Mo2Ti2Si3Ge (Pm)

Mo2Ti2Si3Ge was derived from W2Ti2Si3Ge (Pm; itself made from TiSi by substitution) by replacing W by Mo.

How was it computed?
Structure relaxed by PBEsol in the program VASP. Relaxed separately: the machine-learned potential PET-OMat-S.

Computing times, on virtual CPUs of a shared server
Method | k-points | One run
PBEsol (VASP) | 7×13×5 | 4.4 min on 4 CPUs
r2SCAN (VASP) | 7×13×5 | 4.5 min on 8 CPUs
PET-OMat-S | n/a | under 1 s on 1 CPU
One run is the wall time to compute the 8-atom cell from scratch, at fixed geometry with those k-points, plus any analysis of its bands, orbitals and charges, which differs between methods.

The density of states is a broadened average over interpolated bands, and can be 20% or more from the value at the Fermi level itself.

Where are the atoms?
The crystal is monoclinic (Pm). Its primitive cell in POSCAR format:
Mo2Ti2Si3Ge
1.0
5.1083 0 -0.0003
0 2.9513 0
-0.0003 0 7.8632
Si Ti Ge Mo
3 2 1 2
Direct
0.377 0 0.2577
0.3564 0 0.7412
0.8538 0.5 0.2565
0.5295 0.5 0.9971
0.0358 0 0.0087
0.876 0.5 0.7457
0.0343 0 0.4897
0.5313 0.5 0.5034

What does the calculation predict?
Property | PBEsol | PET-OMat-S
Formation energy (eV/atom) | −0.407 | −0.332
Volume per atom (Å³) | 14.82 | 15.30
Bulk modulus (GPa) | n/a | 151
Density of states at E_F (states/eV per atom) | 0.48 | n/a

It has no band gap in PBEsol, and the states at the Fermi level are mainly Mo d and Ti d.

What is known of its stability?
At 0 K, PET-OMat-S finds no imaginary vibration in a supercell of 64 atoms.